Relaxed structures: Al5P2Sb3

Films of Al5P2Sb3 with (11-20) faces were cut to different thicknesses. Each has the bulk's composition, and bare surfaces. Indices refer to the conventional cell of the ordered crystal (R3m). The in-plane lattice was held at the bulk's, and all atoms relaxed.

Al5P2Sb3 (R3m), relaxed in HSE06:
{"group": "R3m", "cell": {"a": 4.162, "c": 51.17}, "sites": [["Al", "3a", 0, 0, 0.1977], ["Al", "3a", 0, 0, 0.4002], ["Al", "3a", 0, 0, 0.6026], ["Al", "3a", 0, 0, 0.8049], ["Al", "3a", 0, 0, 0.9954], ["P", "3a", 0, 0, 0.649], ["P", "3a", 0, 0, 0.8513], ["Sb", "3a", 0, 0, 0.0474], ["Sb", "3a", 0, 0, 0.2497], ["Sb", "3a", 0, 0, 0.452]]}

Al5P2Sb3 (R3m), relaxed in PBEsol:
{"group": "R3m", "cell": {"a": 4.156, "c": 51.074}, "sites": [["Al", "3a", 0, 0, 0.0047], ["Al", "3a", 0, 0, 0.195], ["Al", "3a", 0, 0, 0.3974], ["Al", "3a", 0, 0, 0.5999], ["Al", "3a", 0, 0, 0.8024], ["P", "3a", 0, 0, 0.1486], ["P", "3a", 0, 0, 0.3509], ["Sb", "3a", 0, 0, 0.548], ["Sb", "3a", 0, 0, 0.7504], ["Sb", "3a", 0, 0, 0.9527]]}

The (11-20) surface of Al5P2Sb3 (R3m), 4.2 Å film, relaxed in HSE06:
20
Lattice="17.2253 0.0006 0 -1.006 7.1389 0 0 0 15.0778" pbc="T T F"
Sb 11.278 0.057 6.066
Sb 4.218 1.618 6.098
Sb 14.385 3.141 6.079
P 7.266 4.404 6.6
P 0.183 5.968 6.592
Al 13.522 0.901 7.221
Al 6.487 2.312 7.285
Al 16.639 3.87 7.273
Al 9.376 5.047 7.336
Al 2.3 6.595 7.316
Al 9.879 1.477 7.741
Al 17.142 0.301 7.804
Al 2.803 3.025 7.762
Al 5.984 5.882 7.793
Al 13.019 4.47 7.856
P 7.769 0.835 8.478
P 0.686 2.398 8.486
Sb 10.775 3.626 9.012
Sb 3.715 5.188 8.98
Sb 13.882 6.71 8.999

The (11-20) surface of Al5P2Sb3 (R3m), 4.2 Å film, relaxed in PBEsol:
20
Lattice="17.193 0 0 -1.0044 7.1272 0 0 0 15.0778" pbc="T T F"
Sb 11.273 0.043 6.06
Sb 4.214 1.611 6.087
Sb 14.368 3.115 6.065
P 7.258 4.393 6.581
P 0.181 5.962 6.57
Al 13.489 0.906 7.259
Al 6.467 2.312 7.305
Al 16.596 3.876 7.294
Al 2.289 6.593 7.334
Al 9.356 5.043 7.359
Al 9.858 1.479 7.718
Al 2.791 3.03 7.744
Al 17.098 0.313 7.784
Al 12.987 4.469 7.819
Al 5.965 5.876 7.773
P 7.76 0.829 8.496
P 0.684 2.399 8.508
Sb 10.771 3.607 9.018
Sb 3.712 5.174 8.99
Sb 13.866 6.679 9.013

The (11-20) surface of Al5P2Sb3 (R3m), 4.2 Å film, relaxed in r2SCAN:
20
Lattice="17.2446 0.0003 0 -1.0073 7.1478 0 0 0 15.0778" pbc="T T F"
Sb 11.29 0.058 6.067
Sb 4.222 1.622 6.1
Sb 14.4 3.146 6.081
P 7.274 4.407 6.61
P 0.182 5.975 6.601
Al 13.541 0.899 7.214
Al 6.494 2.314 7.284
Al 16.657 3.876 7.272
Al 9.387 5.053 7.334
Al 2.302 6.604 7.314
Al 9.891 1.479 7.744
Al 17.16 0.302 7.805
Al 2.806 3.03 7.764
Al 5.99 5.888 7.794
Al 13.037 4.473 7.864
P 7.778 0.834 8.468
P 0.686 2.401 8.477
Sb 10.786 3.632 9.011
Sb 3.719 5.196 8.978
Sb 13.896 6.72 8.997

The (11-20) surface of Al5P2Sb3 (R3m), 6.2 Å film, relaxed in HSE06:
30
Lattice="17.2253 0.0006 0 -1.006 7.1389 0 0 0 17.1556" pbc="T T F"
Sb 10.954 0.394 6.117
Sb 4.043 1.849 6.136
Sb 14.336 3.296 6.106
P 7.099 4.545 6.528
P 0.051 6.041 6.525
Al 13.476 0.901 6.799
Al 9.323 5.1 6.877
Al 2.277 6.585 6.875
Al 6.512 2.32 7.015
Al -0.45 3.794 7.009
P 7.664 0.894 8.578
Al 10.067 1.149 8.578
P 0.691 2.369 8.578
Al 3.097 2.611 8.578
Sb 10.797 3.713 8.578
Al 13.475 4.029 8.578
Sb 3.717 5.194 8.578
Al 6.361 5.554 8.578
Sb 13.864 6.668 8.578
Al -0.694 7.043 8.578
Al 6.512 2.32 10.141
Al -0.45 3.794 10.147
Al 9.323 5.1 10.279
Al 2.277 6.585 10.281
Al 13.476 0.901 10.356
P 7.099 4.545 10.628
P 0.051 6.041 10.63
Sb 10.954 0.394 11.038
Sb 4.043 1.849 11.019
Sb 14.336 3.296 11.05

The (11-20) surface of Al5P2Sb3 (R3m), 6.2 Å film, relaxed in PBEsol:
30
Lattice="17.193 0 0 -1.0044 7.1272 0 0 0 17.1556" pbc="T T F"
Sb 10.922 0.407 6.112
Sb 4.026 1.86 6.128
Sb 14.31 3.297 6.093
P 7.086 4.541 6.515
P 0.038 6.04 6.51
Al 13.44 0.911 6.823
Al 9.311 5.099 6.901
Al 2.266 6.585 6.898
Al 6.489 2.321 7.034
Al -0.452 3.793 7.027
P 7.645 0.876 8.578
Al 10.046 1.122 8.578
P 0.693 2.352 8.578
Al 3.099 2.586 8.578
Sb 10.799 3.687 8.578
Al 13.483 3.992 8.578
Sb 3.721 5.173 8.578
Al 6.369 5.53 8.578
Sb 13.844 6.644 8.578
Al -0.679 7.02 8.578
Al 6.489 2.321 10.122
Al -0.452 3.793 10.129
Al 13.44 0.911 10.332
Al 9.311 5.099 10.254
Al 2.266 6.585 10.258
P 7.086 4.541 10.641
P 0.038 6.04 10.645
Sb 10.922 0.407 11.043
Sb 4.026 1.86 11.027
Sb 14.31 3.297 11.062

The (11-20) surface of Al5P2Sb3 (R3m), 6.2 Å film, relaxed in r2SCAN:
30
Lattice="17.2446 0.0003 0 -1.0073 7.1478 0 0 0 17.1556" pbc="T T F"
Sb 10.966 0.395 6.113
Sb 4.049 1.853 6.133
Sb 14.354 3.298 6.102
P 7.108 4.545 6.53
P 0.051 6.046 6.527
Al 13.493 0.898 6.787
Al 9.331 5.106 6.867
Al 2.278 6.594 6.865
Al 6.521 2.319 7.01
Al -0.448 3.797 7.004
P 7.673 0.893 8.578
Al 10.077 1.156 8.578
P 0.692 2.373 8.578
Al 3.1 2.621 8.578
Sb 10.807 3.725 8.578
Al 13.491 4.035 8.578
Sb 3.718 5.208 8.578
Al 6.366 5.559 8.578
Sb 13.876 6.679 8.578
Al -0.696 7.053 8.578
Al 6.521 2.319 10.145
Al -0.448 3.797 10.151
Al 9.331 5.106 10.288
Al 2.278 6.594 10.29
Al 13.493 0.898 10.368
P 7.108 4.545 10.626
P 0.051 6.046 10.629
Sb 10.966 0.395 11.042
Sb 4.049 1.853 11.023
Sb 14.354 3.298 11.054

The (11-20) surface of Al5P2Sb3 (R3m), 8.3 Å film, relaxed in HSE06:
40
Lattice="17.2253 0.0006 0 -1.006 7.1389 0 0 0 19.2334" pbc="T T F"
Sb 10.997 0.367 5.995
Sb 4.068 1.831 6.038
Sb 14.321 3.305 6.014
P 7.036 4.565 6.623
P 0.076 6.039 6.625
Al 13.459 0.962 6.862
Al 9.251 5.173 6.961
Al 2.282 6.65 6.998
Al 6.433 2.351 7.17
Al 16.67 3.83 7.152
Al 3.007 2.696 8.348
Al 10.047 1.224 8.355
Al 13.316 4.139 8.351
P 7.678 0.936 8.621
P 0.641 2.421 8.635
Sb 10.682 3.775 8.636
Al 6.31 5.63 8.603
Sb 13.855 6.723 8.622
Al -0.716 7.113 8.569
Sb 3.665 5.236 8.694
Sb 4.168 1.666 10.539
Sb 11.185 0.206 10.598
Al 6.813 2.06 10.631
Sb 14.358 3.153 10.611
P 7.175 4.505 10.612
P 0.138 5.99 10.598
Al -0.213 3.543 10.664
Al 13.819 0.569 10.882
Al 9.544 4.793 10.878
Al 2.504 6.266 10.885
Al 17.173 0.261 12.081
Al 5.93 5.921 12.064
Al 2.785 3.08 12.236
Al 9.754 1.603 12.272
Al 12.956 4.531 12.372
P 7.539 0.995 12.61
P 0.579 2.47 12.608
Sb 10.494 3.936 13.238
Sb 3.565 5.4 13.195
Sb 13.818 6.875 13.219

The (11-20) surface of Al5P2Sb3 (R3m), 8.3 Å film, relaxed in PBEsol:
40
Lattice="17.193 0 0 -1.0044 7.1272 0 0 0 19.2334" pbc="T T F"
Sb 10.983 0.361 5.977
Sb 4.058 1.826 6.019
Sb 14.292 3.306 5.995
P 7.01 4.562 6.627
P 0.071 6.042 6.612
Al 13.421 0.979 6.903
Al 9.226 5.175 7.005
Al 2.278 6.656 7.045
Al 6.394 2.357 7.212
Al 16.619 3.839 7.188
Al 10.04 1.206 8.336
Al 3.002 2.681 8.325
Al 13.3 4.119 8.339
P 7.672 0.927 8.623
P 0.637 2.41 8.634
Al 6.31 5.617 8.616
Sb 13.839 6.704 8.636
Al -0.7 7.096 8.575
Sb 10.67 3.757 8.657
Sb 3.667 5.216 8.724
Sb 4.169 1.653 10.51
Sb 11.172 0.193 10.577
Al 6.812 2.054 10.618
Sb 14.341 3.14 10.597
P 7.17 4.491 10.61
P 0.135 5.973 10.599
Al -0.198 3.532 10.658
Al 13.802 0.555 10.894
Al 9.538 4.769 10.897
Al 2.5 6.245 10.909
Al 17.121 0.276 12.045
Al 5.892 5.921 12.021
Al 9.728 1.612 12.228
Al 2.78 3.092 12.189
Al 12.919 4.543 12.33
P 7.512 0.998 12.606
P 0.573 2.478 12.621
Sb 3.556 5.389 13.215
Sb 13.79 6.869 13.238
Sb 10.481 3.924 13.257

The (11-20) surface of Al5P2Sb3 (R3m), 8.3 Å film, relaxed in r2SCAN:
40
Lattice="17.2446 0.0003 0 -1.0073 7.1478 0 0 0 19.2334" pbc="T T F"
Sb 11.007 0.37 5.995
Sb 4.071 1.835 6.041
Sb 14.34 3.311 6.011
P 7.046 4.568 6.629
P 0.075 6.046 6.62
Al 13.476 0.96 6.845
Al 9.26 5.175 6.951
Al 2.284 6.656 6.982
Al 16.697 3.831 7.141
Al 6.445 2.352 7.159
Al 10.059 1.226 8.36
Al 3.009 2.702 8.355
Al 13.333 4.143 8.354
P 7.685 0.938 8.618
P 0.638 2.425 8.629
Sb 10.694 3.783 8.627
Al 6.315 5.635 8.599
Sb 13.866 6.732 8.611
Al -0.72 7.121 8.566
Sb 3.666 5.247 8.682
Sb 11.198 0.209 10.606
Sb 4.17 1.673 10.551
Al 6.818 2.061 10.635
Sb 14.369 3.158 10.622
P 7.182 4.511 10.616
P 0.135 5.999 10.605
Al -0.216 3.547 10.667
Al 13.836 0.569 10.879
Al 9.555 4.8 10.873
Al 2.505 6.276 10.879
Al 17.201 0.257 12.092
Al 5.941 5.926 12.074
Al 9.764 1.602 12.282
Al 2.788 3.082 12.252
Al 12.973 4.534 12.389
P 7.549 0.995 12.605
P 0.579 2.472 12.613
Sb 10.503 3.943 13.239
Sb 3.567 5.409 13.192
Sb 13.836 6.884 13.222
